Orthorhombic NbTaRuCo5 from first principles

This crystal was derived from TiTaRuCo5 (Pmm2; itself made from TaCo3 by substitution) by replacing Ti by Nb.

How was it computed?
PBEsol: plane-wave DFT (VASP), gave the structure
MACE-MPA-0: machine-learned potential, relaxed for itself
LAK: meta-GGA DFT (VASP), relaxed for itself
LDA: plane-wave DFT (GPAW), relaxed for itself

Computing times, on virtual CPUs of a shared Intel Xeon server
Method | k-points | One run
PBEsol (VASP) | 11×11×6 | not given
LDA (GPAW) | 11×11×6 | 3.9 min on 8 CPUs
LAK (VASP) | 11×11×6 | not given
MACE-MPA-0 | n/a | under 1 s on 1 CPU
One run is the wall time to compute the 8-atom cell from scratch, at fixed geometry with those k-points, plus any analysis of its bands, orbitals and charges, which differs between methods.

The properties listed below are for a state with no moment on Co. The density of states is a broadened average over interpolated bands, and can be 20% or more from the value at the Fermi level itself.

What does the calculation predict?
Formation energy (eV/atom): PBEsol gives −0.219, MACE-MPA-0 gives −0.177
Volume per atom (Å³): PBEsol gives 12.02, MACE-MPA-0 gives 12.65, LAK gives 12.82, LDA gives 11.74
Bulk modulus (GPa): MACE-MPA-0 gives 241
Density of states at E_F (states/eV per atom): PBEsol gives 1.01, LAK gives 0.67, LDA gives 0.98

It has no band gap in PBEsol, and the states at the Fermi level are mainly Co d.

What is known of its stability?
At 0 K, MACE-MPA-0 finds no imaginary vibration in a supercell of 32 atoms.

Where are the atoms?
The crystal is orthorhombic (Pmm2). Its primitive cell in extended XYZ format, in Å:
8
Lattice="0 3.634 0 0 0 3.6345 7.2833 0 0" pbc="T T T"
Nb 3.595 0 0
Co 5.462 0 1.817
Co 0.054 1.817 1.817
Co 1.822 0 1.817
Co 1.822 1.817 0
Co 3.586 1.817 1.817
Ru 5.459 1.817 0
Ta 0.049 0 0